Relaxed structures: SrIn2O4

In SrIn2O4, every Sr atom was replaced by Ca, Ba or Pb. Each began in the structure of SrIn2O4, and the atoms and the lattice relaxed within its symmetry.

SrIn2O4 (R-3m), relaxed in r2SCAN+rVV10 (VASP):
{"group": "R-3m", "cell": {"a": 3.739, "c": 27.43}, "sites": [["In", "6c", 0, 0, 0.2151], ["O", "6c", 0, 0, 0.1346], ["O", "6c", 0, 0, 0.2872], ["Sr", "3a", 0, 0, 0]]}

SrIn2O4 (R-3m), relaxed in LDA (SIESTA):
{"group": "R-3m", "cell": {"a": 3.727, "c": 27.097}, "sites": [["In", "6c", 0, 0, 0.2156], ["O", "6c", 0, 0, 0.1345], ["O", "6c", 0, 0, 0.2885], ["Sr", "3a", 0, 0, 0]]}

CaIn2O4 (R-3m), relaxed in rev-vdW-DF2 (VASP):
{"group": "R-3m", "cell": {"a": 3.659, "c": 27.233}, "sites": [["Ca", "3a", 0, 0, 0], ["In", "6c", 0, 0, 0.218], ["O", "6c", 0, 0, 0.134], ["O", "6c", 0, 0, 0.2915]]}

CaIn2O4 (R-3m), relaxed in LDA (SIESTA):
{"group": "R-3m", "cell": {"a": 3.615, "c": 26.813}, "sites": [["Ca", "3a", 0, 0, 0], ["In", "6c", 0, 0, 0.2185], ["O", "6c", 0, 0, 0.1341], ["O", "6c", 0, 0, 0.2925]]}

BaIn2O4 (R-3m), relaxed in r2SCAN+rVV10 (VASP):
{"group": "R-3m", "cell": {"a": 3.843, "c": 28.018}, "sites": [["Ba", "3a", 0, 0, 0], ["In", "6c", 0, 0, 0.2125], ["O", "6c", 0, 0, 0.1354], ["O", "6c", 0, 0, 0.2828]]}

BaIn2O4 (R-3m), relaxed in rev-vdW-DF2 (VASP):
{"group": "R-3m", "cell": {"a": 3.885, "c": 27.97}, "sites": [["Ba", "3a", 0, 0, 0], ["In", "6c", 0, 0, 0.2127], ["O", "6c", 0, 0, 0.1351], ["O", "6c", 0, 0, 0.2837]]}

BaIn2O4 (R-3m), relaxed in LDA (SIESTA):
{"group": "R-3m", "cell": {"a": 3.843, "c": 27.632}, "sites": [["Ba", "3a", 0, 0, 0], ["In", "6c", 0, 0, 0.2129], ["O", "6c", 0, 0, 0.135], ["O", "6c", 0, 0, 0.2842]]}

PbIn2O4 (R-3m), relaxed in rev-vdW-DF2 (VASP):
{"group": "R-3m", "cell": {"a": 3.753, "c": 28.115}, "sites": [["In", "6c", 0, 0, 0.2146], ["O", "6c", 0, 0, 0.1351], ["O", "6c", 0, 0, 0.2859], ["Pb", "3a", 0, 0, 0]]}

PbIn2O4 (R-3m), relaxed in LDA (SIESTA):
{"group": "R-3m", "cell": {"a": 3.711, "c": 27.772}, "sites": [["In", "6c", 0, 0, 0.2149], ["O", "6c", 0, 0, 0.135], ["O", "6c", 0, 0, 0.2868], ["Pb", "3a", 0, 0, 0]]}

CaIn2O4 (R-3m), held on the lattice of SrIn2O4, relaxed in r2SCAN+rVV10 (VASP):
{"group": "R-3m", "cell": {"a": 3.739, "c": 27.43}, "sites": [["Ca", "3a", 0, 0, 0], ["In", "6c", 0, 0, 0.2168], ["O", "6c", 0, 0, 0.1343], ["O", "6c", 0, 0, 0.29]]}

CaIn2O4 (R-3m), held on the lattice of SrIn2O4, relaxed in rev-vdW-DF2 (VASP):
{"group": "R-3m", "cell": {"a": 3.773, "c": 27.488}, "sites": [["Ca", "3a", 0, 0, 0], ["In", "6c", 0, 0, 0.217], ["O", "6c", 0, 0, 0.1342], ["O", "6c", 0, 0, 0.2906]]}

CaIn2O4 (R-3m), held on the lattice of SrIn2O4, relaxed in LDA (SIESTA):
{"group": "R-3m", "cell": {"a": 3.727, "c": 27.098}, "sites": [["Ca", "3a", 0, 0, 0], ["In", "6c", 0, 0, 0.2174], ["O", "6c", 0, 0, 0.1342], ["O", "6c", 0, 0, 0.2915]]}
